Relaxed structures: Ca2AgGe

In Ca2AgGe, every Ag atom was replaced by Cu or Au. Each began in the structure of Ca2AgGe, and the atoms and the lattice relaxed within its symmetry.

Ca2CuGe (Amm2), held on the lattice of Ca2AgGe, relaxed in PBEsol (VASP):
{"group": "Amm2", "cell": {"a": 4.569, "b": 3.875, "c": 11.203}, "sites": [["Ca", "2a", 0, 0, 0.1392], ["Ca", "2b", 0.5, 0, 0.8539], ["Cu", "2a", 0, 0, 0.4434], ["Ge", "2b", 0.5, 0, 0.5634]]}
